Relaxed structures: Ti4WIn3

One point defect at a time was put into Ti4WIn3: W-on-Ti antisite (12-fold site); In vacancy (13-fold site); W vacancy. The perfect cell has 32 atoms. Its lattice was held, and the atoms relaxed.

A neutral W-on-Ti antisite (12-fold site) in Ti4WIn3 (P4/mmm), 32-atom cell, relaxed in r2SCAN:
32
Lattice="0 6.4306 0 -6.4306 0 0 3.2153 3.2153 14.1816" pbc="T T T"
W -4.82 1.61 0.024
W -1.608 1.606 0.004
W -4.824 4.823 0.004
Ti -3.188 3.242 1.421
Ti -0.022 3.228 1.42
Ti -3.202 6.409 1.42
Ti -0.004 6.426 1.452
In -4.782 1.648 3.209
In -1.641 1.587 3.306
In -4.843 4.79 3.306
In -1.587 4.844 3.389
W 0.162 6.592 5.085
Ti 0.021 3.056 5.16
Ti -3.248 3.182 5.217
Ti -3.374 6.451 5.16
In -1.549 4.881 7
In 1.543 4.83 7.067
In -1.601 7.974 7.067
In 1.594 8.024 7.155
Ti -3.187 3.243 8.946
Ti -0.039 3.223 9
Ti -3.208 6.391 9
Ti -0.002 6.428 9.022
In -1.611 4.82 10.878
In 1.61 4.808 10.867
In -1.622 8.04 10.867
In 1.621 8.052 10.862
Ti -0.001 6.429 12.744
Ti -3.211 3.219 12.763
Ti -0.002 3.216 12.754
Ti -3.215 6.428 12.754
W 1.611 8.042 14.158

A neutral W-on-Ti antisite (12-fold site) in Ti4WIn3 (P4/mmm), 32-atom cell, relaxed in PBEsol:
32
Lattice="0 6.384 0 -6.384 0 0 3.192 3.192 14.0322" pbc="T T T"
W -4.785 1.599 0.014
W -1.596 1.595 0.002
W -4.789 4.788 0.002
Ti -3.166 3.218 1.413
Ti -0.021 3.203 1.411
Ti -3.18 6.363 1.411
Ti -0.003 6.381 1.442
In -4.747 1.637 3.189
In -1.629 1.575 3.28
In -4.809 4.754 3.28
In -1.573 4.811 3.357
W 0.152 6.536 5.045
Ti 0.012 3.039 5.11
Ti -3.345 6.396 5.11
Ti -3.215 3.169 5.162
In -1.544 4.84 6.926
In 1.537 4.787 6.992
In -1.596 7.921 6.992
In 1.591 7.975 7.079
Ti -3.16 3.224 8.857
Ti -0.043 3.201 8.903
Ti -3.183 6.341 8.903
Ti -0.004 6.379 8.917
In 1.596 4.775 10.744
In -1.609 7.98 10.744
In 1.608 7.992 10.734
In -1.597 4.786 10.76
Ti -3.189 3.195 12.621
Ti -0.001 3.191 12.613
Ti -3.193 6.383 12.613
Ti 0.001 6.384 12.603
W 1.6 7.984 14.015

A neutral In vacancy (13-fold site) in Ti4WIn3 (P4/mmm), 32-atom cell, relaxed in r2SCAN:
{"group": "I4mm", "cell": {"a": 6.431, "c": 28.363}, "sites": [["In", "2a", 0, 0, 0.1348], ["In", "2a", 0, 0, 0.4987], ["In", "2a", 0, 0, 0.6318], ["In", "2a", 0, 0, 0.8651], ["In", "2a", 0, 0, 0.9965], ["In", "4b", 0, 0.5, 0.1333], ["In", "4b", 0, 0.5, 0.3671], ["In", "4b", 0, 0.5, 0.498], ["Ti", "8c", 0.2375, 0.2375, 0.3037], ["Ti", "8c", 0.241, 0.241, 0.4299], ["Ti", "8c", 0.2459, 0.2459, 0.7011], ["Ti", "8c", 0.2465, 0.2465, 0.0662], ["W", "2a", 0, 0, 0.2471], ["W", "2a", 0, 0, 0.755], ["W", "4b", 0, 0.5, 0.2519]]}

A neutral In vacancy (13-fold site) in Ti4WIn3 (P4/mmm), 32-atom cell, relaxed in PBEsol:
{"group": "I4mm", "cell": {"a": 6.384, "c": 28.064}, "sites": [["In", "2a", 0, 0, 0.1345], ["In", "2a", 0, 0, 0.4994], ["In", "2a", 0, 0, 0.6316], ["In", "2a", 0, 0, 0.866], ["In", "2a", 0, 0, 0.9958], ["In", "4b", 0, 0.5, 0.133], ["In", "4b", 0, 0.5, 0.3674], ["In", "4b", 0, 0.5, 0.4979], ["Ti", "8c", 0.2378, 0.2378, 0.3039], ["Ti", "8c", 0.239, 0.239, 0.4299], ["Ti", "8c", 0.2461, 0.2461, 0.701], ["Ti", "8c", 0.2462, 0.2462, 0.0659], ["W", "2a", 0, 0, 0.2476], ["W", "2a", 0, 0, 0.7549], ["W", "4b", 0, 0.5, 0.2521]]}

A neutral W vacancy in Ti4WIn3 (P4/mmm), 32-atom cell, relaxed in r2SCAN:
{"group": "I4/mmm", "cell": {"a": 6.431, "c": 28.363}, "sites": [["In", "4d", 0, 0.5, 0.25], ["In", "4e", 0, 0, 0.1138], ["In", "4e", 0, 0, 0.2508], ["In", "4e", 0, 0, 0.3819], ["In", "8g", 0, 0.5, 0.1157], ["Ti", "16m", 0.2431, 0.2431, 0.451], ["Ti", "16m", 0.2461, 0.2461, 0.1825], ["W", "2a", 0, 0, 0], ["W", "4c", 0, 0.5, 0]]}

A neutral W vacancy in Ti4WIn3 (P4/mmm), 32-atom cell, relaxed in PBEsol:
{"group": "I4/mmm", "cell": {"a": 6.384, "c": 28.064}, "sites": [["In", "4d", 0, 0.5, 0.25], ["In", "4e", 0, 0, 0.1136], ["In", "4e", 0, 0, 0.251], ["In", "4e", 0, 0, 0.3816], ["In", "8g", 0, 0.5, 0.1159], ["Ti", "16m", 0.2426, 0.2426, 0.451], ["Ti", "16m", 0.2458, 0.2458, 0.1824], ["W", "2a", 0, 0, 0], ["W", "4c", 0, 0.5, 0]]}
